Relaxed structures: Sr3GeO

Films of Sr3GeO with (001) faces were cut to different thicknesses. Each has the bulk's composition, and bare surfaces. The in-plane lattice was held at the bulk's, and all atoms relaxed.

Sr3GeO (Pnma), relaxed in PBEsol:
{"group": "Pnma", "cell": {"a": 7.087, "b": 10.018, "c": 7.066}, "sites": [["Ge", "4c", 0.0242, 0.25, 0.4944], ["O", "4a", 0, 0, 0], ["Sr", "4c", 0.0092, 0.75, 0.0601], ["Sr", "8d", 0.2206, 0.5313, 0.7201]]}

The (001) surface of Sr3GeO (Pnma), 3.5 Å film, relaxed in PBEsol:
10
Lattice="7.0869 0 0 0 10.0181 0 0 0 16.1097" pbc="T T F"
Sr 2.136 0.076 6.978
Sr 2.136 4.934 6.978
Ge 3.632 7.514 7.758
Sr 7.006 7.514 7.753
O 0 0 8.055
O 0 5.009 8.055
Sr 0.081 2.505 8.356
Ge 3.455 2.505 8.352
Sr 4.951 5.085 9.131
Sr 4.951 9.943 9.131

The (001) surface of Sr3GeO (Pnma), 3.5 Å film, relaxed in r2SCAN:
10
Lattice="7.1511 0 0 0 10.1105 0 0 0 16.1097" pbc="T T F"
Sr 2.16 0.041 6.974
Sr 2.16 5.015 6.974
Ge 3.654 7.583 7.846
Sr 7.052 7.583 7.8
O 0 0 8.055
O 0 5.055 8.055
Sr 0.099 2.528 8.309
Ge 3.497 2.528 8.264
Sr 4.991 5.096 9.135
Sr 4.991 10.07 9.135

The (001) surface of Sr3GeO (Pnma), 7.1 Å film, relaxed in PBEsol (doubtful: the cell's symmetry or starting geometry may have kept it from a lower structure):
20
Lattice="7.0869 0 0 0 10.0181 0 0 0 19.6424" pbc="T T F"
Sr 2.187 0 6.795
Sr 2.187 5.009 6.795
O 0.22 0 8.124
Sr 7.024 2.505 8.137
O 0.22 5.009 8.124
Sr 7.025 7.514 8.137
Ge 3.239 2.505 8.297
Ge 3.239 7.514 8.297
Sr 5.047 0 9.364
Sr 5.047 5.009 9.364
Sr 1.504 0 10.279
Sr 1.504 5.009 10.279
Ge 6.782 2.505 11.345
Ge 6.782 7.514 11.346
O 3.763 0 11.519
Sr 3.481 2.505 11.506
O 3.763 5.009 11.519
Sr 3.481 7.514 11.506
Sr 5.73 0 12.848
Sr 5.73 5.009 12.848

The (001) surface of Sr3GeO (Pnma), 7.1 Å film, relaxed in r2SCAN (doubtful: the cell's symmetry or starting geometry may have kept it from a lower structure):
20
Lattice="7.1511 0 0 0 10.1105 0 0 0 19.6424" pbc="T T F"
Sr 2.199 0 6.77
Sr 2.199 5.055 6.77
O 0.213 0 8.126
Sr 7.085 2.528 8.141
O 0.213 5.055 8.126
Sr 7.085 7.583 8.141
Ge 3.295 2.528 8.247
Ge 3.295 7.583 8.247
Sr 5.086 0 9.352
Sr 5.086 5.055 9.352
Sr 1.511 0 10.291
Sr 1.511 5.055 10.291
Ge 6.87 2.528 11.395
Ge 6.87 7.583 11.395
O 3.789 0 11.516
Sr 3.51 2.528 11.502
O 3.789 5.055 11.516
Sr 3.51 7.583 11.502
Sr 5.774 0 12.872
Sr 5.774 5.055 12.872

The (001) surface of Sr3GeO (Pnma), 10.6 Å film, relaxed in PBEsol:
30
Lattice="7.0869 0 0 0 10.0181 0 0 0 23.1752" pbc="T T F"
Sr 2.19 5.028 6.769
Sr 2.19 9.999 6.769
O 0.181 5.031 8.108
Sr 6.922 7.514 8.098
O 0.181 9.996 8.108
Sr 0.024 2.505 8.219
Ge 3.288 2.505 8.249
Ge 3.316 7.514 8.292
Sr 5.017 0.06 9.401
Sr 5.017 4.949 9.401
Sr 1.5 5.129 10.189
Sr 1.5 9.898 10.189
Ge 0.024 2.505 11.534
O 3.543 0 11.588
Sr 3.395 2.505 11.56
O 3.543 5.009 11.588
Sr 3.692 7.514 11.615
Ge 7.063 7.514 11.642
Sr 5.587 0.12 12.986
Sr 5.587 4.889 12.986
Sr 2.07 5.069 13.774
Sr 2.07 9.958 13.774
Ge 3.771 2.505 14.883
Ge 3.799 7.514 14.926
Sr 7.063 7.514 14.957
O 6.906 0.022 15.067
Sr 0.165 2.505 15.077
O 6.906 4.987 15.067
Sr 4.897 0.019 16.406
Sr 4.897 4.99 16.406

The (001) surface of Sr3GeO (Pnma), 10.6 Å film, relaxed in r2SCAN:
30
Lattice="7.1511 0 0 0 10.1105 0 0 0 23.1752" pbc="T T F"
Sr 2.219 5.07 6.729
Sr 2.219 10.095 6.729
O 0.184 5.075 8.089
Sr 7.001 7.583 8.075
O 0.184 10.091 8.089
Sr 0.02 2.528 8.188
Ge 3.343 2.528 8.199
Ge 3.36 7.583 8.24
Sr 5.071 0.051 9.377
Sr 5.071 5.005 9.377
Sr 1.515 5.167 10.179
Sr 1.515 9.999 10.179
Ge 0.028 2.528 11.545
O 3.576 0 11.588
Sr 3.44 2.528 11.556
O 3.576 5.055 11.588
Sr 3.711 7.583 11.619
Ge 7.123 7.583 11.631
Sr 5.636 0.111 12.997
Sr 5.636 4.944 12.997
Sr 2.08 5.106 13.798
Sr 2.08 10.06 13.798
Ge 3.791 2.528 14.935
Ge 3.809 7.583 14.976
Sr 7.131 7.583 14.987
O 6.967 0.02 15.087
Sr 0.15 2.528 15.1
O 6.967 5.035 15.087
Sr 4.932 0.015 16.446
Sr 4.932 5.04 16.446

The (001) surface of Sr3GeO (Pnma), 14.1 Å film, relaxed in PBEsol (doubtful: the cell's symmetry or starting geometry may have kept it from a lower structure):
40
Lattice="7.0869 0 0 0 10.0181 0 0 0 26.7079" pbc="T T F"
Sr 2.21 0 6.773
Sr 2.21 5.009 6.773
O 0.187 -0.001 8.098
Sr 6.999 2.505 8.122
O 0.187 5.01 8.098
Sr 6.999 7.514 8.12
Ge 3.281 2.505 8.308
Ge 3.28 7.514 8.309
Sr 5.042 5.011 9.444
Sr 5.042 10.017 9.444
Sr 1.504 5.01 10.166
Sr 1.504 10.017 10.166
O 3.577 0 11.611
Sr 3.565 2.505 11.615
Ge 7 2.505 11.559
O 3.577 5.009 11.611
Sr 3.567 7.514 11.622
Ge 6.999 7.514 11.561
Sr 5.613 0.002 13.042
Sr 5.613 5.007 13.042
Sr 2.069 0.002 13.666
Sr 2.069 5.007 13.666
O 0.034 0 15.096
Sr 0.022 2.505 15.093
Ge 3.457 2.505 15.149
O 0.034 5.009 15.096
Sr 0.023 7.514 15.086
Ge 3.455 7.514 15.147
Sr 5.047 5.01 16.542
Sr 5.047 10.017 16.542
Sr 1.499 5.011 17.264
Sr 1.499 10.017 17.264
Ge 6.824 2.505 18.4
Ge 6.824 7.514 18.399
O 3.731 -0.001 18.61
Sr 3.455 2.505 18.586
O 3.731 5.01 18.61
Sr 3.455 7.514 18.588
Sr 5.754 0 19.935
Sr 5.754 5.009 19.935

The (001) surface of Sr3GeO (Pnma), 14.1 Å film, relaxed in r2SCAN (doubtful: the cell's symmetry or starting geometry may have kept it from a lower structure):
40
Lattice="7.1511 0 0 0 10.1105 0 0 0 26.7079" pbc="T T F"
Sr 2.234 0 6.716
Sr 2.234 5.055 6.716
O 0.184 -0.001 8.063
Sr 7.06 2.528 8.086
O 0.184 5.056 8.063
Sr 7.055 7.583 8.079
Ge 3.335 2.528 8.231
Ge 3.336 7.583 8.232
Sr 5.09 5.057 9.405
Sr 5.09 10.109 9.405
Sr 1.513 5.061 10.138
Sr 1.513 10.104 10.138
Ge 7.07 2.528 11.549
Ge 7.066 7.583 11.545
O 3.602 0 11.595
Sr 3.591 2.528 11.59
O 3.602 5.055 11.595
Sr 3.595 7.583 11.605
Sr 5.655 0.005 13.04
Sr 5.655 5.05 13.04
Sr 2.079 0.005 13.668
Sr 2.079 5.05 13.668
O 0.026 0 15.113
Sr 0.015 2.528 15.118
O 0.026 5.055 15.113
Sr 0.019 7.583 15.103
Ge 3.494 2.528 15.159
Ge 3.491 7.583 15.163
Sr 5.088 5.061 16.57
Sr 5.088 10.104 16.57
Sr 1.514 5.057 17.303
Sr 1.514 10.109 17.303
Ge 6.91 2.528 18.477
Ge 6.911 7.583 18.476
O 3.759 -0.001 18.645
Sr 3.484 2.528 18.622
O 3.759 5.056 18.645
Sr 3.479 7.583 18.629
Sr 5.809 0 19.991
Sr 5.809 5.055 19.991
